Tetragonal LaAgZnAl2 from first principles

This crystal was built from LaAuZnAl2 (I-4m2) by replacing Au by Ag.

The geometry is from r2SCAN (500 eV cutoff) under symmetry constraints. Values from the hybrid HSE06 follow a separate relaxation.

Computing times, on virtual CPUs of a shared AMD EPYC server
Method | k-points | One run
r2SCAN | 9×9×9 | 53 s on 1 CPU
r2SCAN+D4 | 9×9×9 | 31 s on 1 CPU
HSE06 | 7×7×7 | 52 s on 4 CPUs
One run is the wall time to compute the 5-atom cell from scratch, at fixed geometry with those k-points, plus any analysis of its bands, orbitals and charges, which differs between methods.

The plasma energy is the unscreened one, from the bands' slopes on the Fermi surface, which was sampled on a fine grid of its own, and not on the k-mesh. It is not the plasmon's energy, which is shifted by transitions between bands. Among metals that have been measured, Drude fits to optical data mostly come within 10% of such values for simple and noble metals. They are up to about 40% lower for transition metals and their compounds, and lower still for strongly correlated ones. The mean over directions is a root mean square. The resistivity is only the part that phonons cause in a perfect, ordered crystal, by the Boltzmann equation with harmonic phonons and no thermal expansion. In tests, half of 74 compounds measured 1.1 to 2 times r2SCAN's value, or 1.2 to 2.1 times PBEsol's, in part from their defects. A quarter measured more, carbides often several times as much, and a few about a third less than was computed. The mean over directions is the inverse of the mean conductivity, and is near a polycrystal's value. HSE06 tends to make a metal's bands too wide and its moments too large, so a GGA is often nearer to measurement.

Method | Formation energy (eV/atom) | Volume per atom (Å³) | Resistivity from phonons at 300 K (mean over directions), in μΩ cm | Drude plasma energy (mean over directions), in eV
r2SCAN | −0.419 | 20.84 | 15.3 | 5.38
HSE06 | −0.434 | 21.04 | n/a | n/a

It has no band gap in r2SCAN. It has none in HSE06 either.

At 0 K, r2SCAN finds no imaginary vibration in a supercell of 135 atoms.

The crystal is tetragonal (I-4m2). Its primitive cell in POSCAR format:
LaAgZnAl2
1.0
-4.4259 0 0
0 4.4259 0
2.213 -2.213 -5.3204
Al Zn La Ag
2 1 1 1
Direct
0.6216 0.6216 0.2431
0.3784 0.3784 0.7569
0.75 0.25 0.5
0 0 0
0.25 0.75 0.5